Au2AgCu2Sn (P-4m2)

Au2AgCu2Sn was modelled from Au2AgIn2Sn (P-4m2; itself made from AuIn2 by substitution) by replacing In by Cu.

Method
We optimised the atoms and lattice with plane-wave r2SCAN, keeping the symmetry. For comparison we relaxed it with the hybrid HSE06.

Computing times, on virtual CPUs of a shared AMD EPYC server
Method | k-points | One run
r2SCAN | 8×8×6 | 73 s on 1 CPU
HSE06 | 7×7×5 | 69 s on 4 CPUs
One run is the wall time to compute the 6-atom cell from scratch, at fixed geometry with those k-points, plus any analysis of its bands, orbitals and charges, which differs between methods.

The cell's proportions changed by 48% as it relaxed. A machine-learned potential finds that this structure, once disturbed, distorts and gains at least 96 meV per atom. The plasma energy is the unscreened one, from the bands' slopes on the Fermi surface, which was sampled on a fine grid of its own, and not on the k-mesh. It is not the plasmon's energy, which is shifted by transitions between bands. Among metals that have been measured, Drude fits to optical data mostly come within 10% of such values for simple and noble metals. They are up to about 40% lower for transition metals and their compounds, and lower still for strongly correlated ones. The mean over directions is a root mean square. Spin-orbit coupling can matter with Au: in tests on metals with 5d elements, it lowered the plasma energy by 5% typically and 17% at most. The product ρλ of resistivity and mean free path follows from the Fermi surface alone, which was sampled on a fine grid of its own, and not on the k-mesh. It assumes one mean free path λ for all electrons, and gives neither ρ nor λ by itself. The smaller it is, the less resistivity a thin film's or wire's surfaces add. As a guide to real films it is rough: among metals that have been measured, fits to resistivity against thickness match it for some, and are larger for most, at times tenfold. The mean over directions is a harmonic one. Spin-orbit coupling can matter with Au: in tests on W and Pt, it raised ρλ by 10 to 25%. HSE06 tends to make a metal's bands too wide and its moments too large, so a GGA is often nearer to measurement.

Structure
Tetragonal, P-4m2 (No. 115), with a = 3.903 Å, c = 7.538 Å
Ag 1d (0, 0, 1/2)
Cu 1c (1/2, 1/2, 1/2), 1b (1/2, 1/2, 0)
Sn 1a (0, 0, 0)
Au 2g (0, 1/2, 0.251)

Stability
At 0 K, PBEsol in a DFT program finds almost no stiffness against one strain. In r2SCAN it is unstable against its elements.

Properties
Method | Formation energy (eV/atom) | Volume per atom (Å³) | Drude plasma energy (mean over directions), in eV | Resistivity times mean free path, ρλ (mean over directions), in 10⁻¹⁶ Ω m²
r2SCAN | 0.154 | 19.14 | 5.92 | 13.2
HSE06 | 0.136 | 19.61 | n/a | n/a

It has no band gap in r2SCAN. It has none in HSE06 either.